Relaxed structures: CaBiSe3

In CaBiSe3, every Se atom was replaced by S or Te. Each began in the structure of CaBiSe3, and the atoms and the lattice relaxed within its symmetry.

CaBiSe3 (C2/m), relaxed in r2SCAN (our DFT code):
{"group": "C2/m", "cell": {"a": 14.783, "b": 5.619, "c": 8.357, "beta": 115.37}, "sites": [["Bi", "4i", 0.1524, 0.5, 0.8631], ["Ca", "4i", 0.1154, 0, 0.2849], ["Se", "4i", 0.0525, 0.5, 0.1608], ["Se", "4i", 0.1283, 0, 0.9275], ["Se", "4i", 0.1669, 0.5, 0.5556]]}

CaBiSe3 (C2/m), relaxed in vdW-DF3-opt2 (Quantum ESPRESSO):
{"group": "C2/m", "cell": {"a": 14.59, "b": 5.597, "c": 8.318, "beta": 115.14}, "sites": [["Bi", "4i", 0.1518, 0.5, 0.8638], ["Ca", "4i", 0.1143, 0, 0.2898], ["Se", "4i", 0.0555, 0.5, 0.1639], ["Se", "4i", 0.1252, 0, 0.9291], ["Se", "4i", 0.1662, 0.5, 0.5514]]}

CaBiSe3 (C2/m), relaxed in r2SCAN+SOC (our DFT code):
{"group": "C2/m", "cell": {"a": 14.817, "b": 5.633, "c": 8.357, "beta": 115.56}, "sites": [["Bi", "4i", 0.1528, 0.5, 0.8621], ["Ca", "4i", 0.114, 0, 0.2817], ["Se", "4i", 0.0523, 0.5, 0.1612], ["Se", "4i", 0.1267, 0, 0.925], ["Se", "4i", 0.1677, 0.5, 0.5554]]}

CaBiSe3 (C2/m), relaxed in HISS+SOC (our DFT code):
{"group": "C2/m", "cell": {"a": 14.979, "b": 5.6, "c": 8.236, "beta": 114.65}, "sites": [["Bi", "4i", 0.1556, 0.5, 0.867], ["Ca", "4i", 0.1165, 0, 0.2846], ["Se", "4i", 0.0483, 0.5, 0.1581], ["Se", "4i", 0.1316, 0, 0.9271], ["Se", "4i", 0.1694, 0.5, 0.5589]]}

CaBiSe3 (C2/m), relaxed in LDA (CP2K):
{"group": "C2/m", "cell": {"a": 14.498, "b": 5.518, "c": 8.141, "beta": 114.69}, "sites": [["Bi", "4i", 0.1523, 0.5, 0.8649], ["Ca", "4i", 0.1144, 0, 0.2925], ["Se", "4i", 0.0541, 0.5, 0.1659], ["Se", "4i", 0.1265, 0, 0.934], ["Se", "4i", 0.1678, 0.5, 0.5492]]}

CaBiS3 (C2/m), relaxed in PBEsol (our DFT code):
{"group": "C2/m", "cell": {"a": 14.047, "b": 5.311, "c": 7.882, "beta": 116.43}, "sites": [["Bi", "4i", 0.1496, 0.5, 0.8569], ["Ca", "4i", 0.1168, 0, 0.2911], ["S", "4i", 0.0515, 0.5, 0.1494], ["S", "4i", 0.1273, 0, 0.9295], ["S", "4i", 0.1638, 0.5, 0.5455]]}

CaBiS3 (C2/m), relaxed in r2SCAN+SOC (our DFT code):
{"group": "C2/m", "cell": {"a": 14.242, "b": 5.379, "c": 8.058, "beta": 117.21}, "sites": [["Bi", "4i", 0.1503, 0.5, 0.8538], ["Ca", "4i", 0.1149, 0, 0.2831], ["S", "4i", 0.0505, 0.5, 0.1456], ["S", "4i", 0.127, 0, 0.9238], ["S", "4i", 0.1652, 0.5, 0.5523]]}

CaBiS3 (C2/m), relaxed in HSE06 (our DFT code):
{"group": "C2/m", "cell": {"a": 14.315, "b": 5.355, "c": 7.981, "beta": 116.35}, "sites": [["Bi", "4i", 0.1514, 0.5, 0.8578], ["Ca", "4i", 0.1182, 0, 0.2872], ["S", "4i", 0.0488, 0.5, 0.145], ["S", "4i", 0.1318, 0, 0.9295], ["S", "4i", 0.1656, 0.5, 0.5532]]}

CaBiS3 (C2/m), relaxed in HISS+SOC (our DFT code):
{"group": "C2/m", "cell": {"a": 14.322, "b": 5.367, "c": 7.918, "beta": 116.28}, "sites": [["Bi", "4i", 0.1532, 0.5, 0.8604], ["Ca", "4i", 0.1153, 0, 0.2836], ["S", "4i", 0.0476, 0.5, 0.1443], ["S", "4i", 0.1297, 0, 0.9226], ["S", "4i", 0.1678, 0.5, 0.5584]]}

CaBiS3 (C2/m), relaxed in LDA (CP2K):
{"group": "C2/m", "cell": {"a": 13.992, "b": 5.278, "c": 7.812, "beta": 116.33}, "sites": [["Bi", "4i", 0.15, 0.5, 0.8558], ["Ca", "4i", 0.115, 0, 0.2916], ["S", "4i", 0.051, 0.5, 0.1501], ["S", "4i", 0.1256, 0, 0.9307], ["S", "4i", 0.1655, 0.5, 0.5441]]}

CaBiTe3 (C2/m), relaxed in PBEsol (our DFT code):
{"group": "C2/m", "cell": {"a": 17.13, "b": 5.294, "c": 9.503, "beta": 113.96}, "sites": [["Bi", "4i", 0.1522, 0.5, 0.8485], ["Ca", "4i", 0.1421, 0, 0.3303], ["Te", "4i", 0.0391, 0.5, 0.1659], ["Te", "4i", 0.1533, 0, 0.0053], ["Te", "4i", 0.1574, 0.5, 0.5374]]}

CaBiTe3 (C2/m), relaxed in vdW-DF3-opt2 (Quantum ESPRESSO):
{"group": "C2/m", "cell": {"a": 17.792, "b": 5.033, "c": 9.982, "beta": 116.53}, "sites": [["Bi", "4i", 0.1467, 0.5, 0.8381], ["Ca", "4i", 0.1474, 0, 0.3345], ["Te", "4i", 0.037, 0.5, 0.1627], ["Te", "4i", 0.1547, 0.5, 0.5372], ["Te", "4i", 0.1612, 0, 0.0221]]}

CaBiTe3 (C2/m), relaxed in r2SCAN+SOC (our DFT code):
{"group": "C2/m", "cell": {"a": 17.955, "b": 5.192, "c": 9.866, "beta": 115.69}, "sites": [["Bi", "4i", 0.1515, 0.5, 0.8411], ["Ca", "4i", 0.1442, 0, 0.3292], ["Te", "4i", 0.0356, 0.5, 0.1613], ["Te", "4i", 0.1592, 0.5, 0.5388], ["Te", "4i", 0.1607, 0, 0.0139]]}

CaBiTe3 (C2/m), relaxed in HSE06 (our DFT code) (doubtful: it relaxed to a cell whose proportions differ from the given one's by over 8%):
{"group": "C2/m", "cell": {"a": 17.438, "b": 5.434, "c": 9.443, "beta": 113.22}, "sites": [["Bi", "4i", 0.1547, 0.5, 0.851], ["Ca", "4i", 0.1402, 0, 0.3253], ["Te", "4i", 0.0369, 0.5, 0.163], ["Te", "4i", 0.1568, 0, 0.9985], ["Te", "4i", 0.1615, 0.5, 0.5423]]}

CaBiTe3 (C2/m), relaxed in LDA (CP2K):
{"group": "C2/m", "cell": {"a": 17.467, "b": 5.045, "c": 9.763, "beta": 115.96}, "sites": [["Bi", "4i", 0.1488, 0.5, 0.8408], ["Ca", "4i", 0.1452, 0, 0.3336], ["Te", "4i", 0.0375, 0.5, 0.1649], ["Te", "4i", 0.1571, 0.5, 0.5375], ["Te", "4i", 0.159, 0, 0.0191]]}

CaBiS3 (C2/m), held on the lattice of CaBiSe3, relaxed in r2SCAN (our DFT code):
{"group": "C2/m", "cell": {"a": 14.778, "b": 5.617, "c": 8.359, "beta": 115.4}, "sites": [["Bi", "4i", 0.1548, 0.5, 0.8579], ["Ca", "4i", 0.1193, 0, 0.2604], ["S", "4i", 0.0461, 0.5, 0.1387], ["S", "4i", 0.1382, 0, 0.9336], ["S", "4i", 0.1733, 0.5, 0.5711]]}

CaBiS3 (C2/m), held on the lattice of CaBiSe3, relaxed in PBEsol (our DFT code):
{"group": "C2/m", "cell": {"a": 14.582, "b": 5.551, "c": 8.203, "beta": 114.72}, "sites": [["Bi", "4i", 0.1529, 0.5, 0.8574], ["Ca", "4i", 0.1219, 0, 0.2702], ["S", "4i", 0.0467, 0.5, 0.1414], ["S", "4i", 0.1387, 0, 0.9382], ["S", "4i", 0.1706, 0.5, 0.5605]]}

CaBiS3 (C2/m), held on the lattice of CaBiSe3, relaxed in r2SCAN+SOC (our DFT code):
{"group": "C2/m", "cell": {"a": 14.815, "b": 5.632, "c": 8.357, "beta": 115.55}, "sites": [["Bi", "4i", 0.156, 0.5, 0.8573], ["Ca", "4i", 0.1169, 0, 0.256], ["S", "4i", 0.0457, 0.5, 0.1387], ["S", "4i", 0.1363, 0, 0.9309], ["S", "4i", 0.1753, 0.5, 0.5723]]}

CaBiS3 (C2/m), held on the lattice of CaBiSe3, relaxed in HSE06 (our DFT code) (doubtful: it relaxed to a cell whose proportions differ from the given one's by over 8%):
{"group": "C2/m", "cell": {"a": 15.844, "b": 5.41, "c": 8.21, "beta": 111.6}, "sites": [["Bi", "4i", 0.1546, 0.5, 0.8586], ["Ca", "4i", 0.14, 0, 0.2923], ["S", "4i", 0.0392, 0.5, 0.1362], ["S", "4i", 0.1647, 0, 0.967], ["S", "4i", 0.1726, 0.5, 0.5597]]}

CaBiS3 (C2/m), held on the lattice of CaBiSe3, relaxed in HISS+SOC (our DFT code):
{"group": "C2/m", "cell": {"a": 14.945, "b": 5.604, "c": 8.242, "beta": 114.76}, "sites": [["Bi", "4i", 0.1579, 0.5, 0.8612], ["Ca", "4i", 0.121, 0, 0.2593], ["S", "4i", 0.0446, 0.5, 0.1373], ["S", "4i", 0.1441, 0, 0.9344], ["S", "4i", 0.1763, 0.5, 0.5752]]}

CaBiS3 (C2/m), held on the lattice of CaBiSe3, relaxed in LDA (CP2K):
{"group": "C2/m", "cell": {"a": 14.509, "b": 5.517, "c": 8.138, "beta": 114.7}, "sites": [["Bi", "4i", 0.153, 0.5, 0.855], ["Ca", "4i", 0.1191, 0, 0.2719], ["S", "4i", 0.0463, 0.5, 0.1423], ["S", "4i", 0.1363, 0, 0.9389], ["S", "4i", 0.1713, 0.5, 0.5566]]}
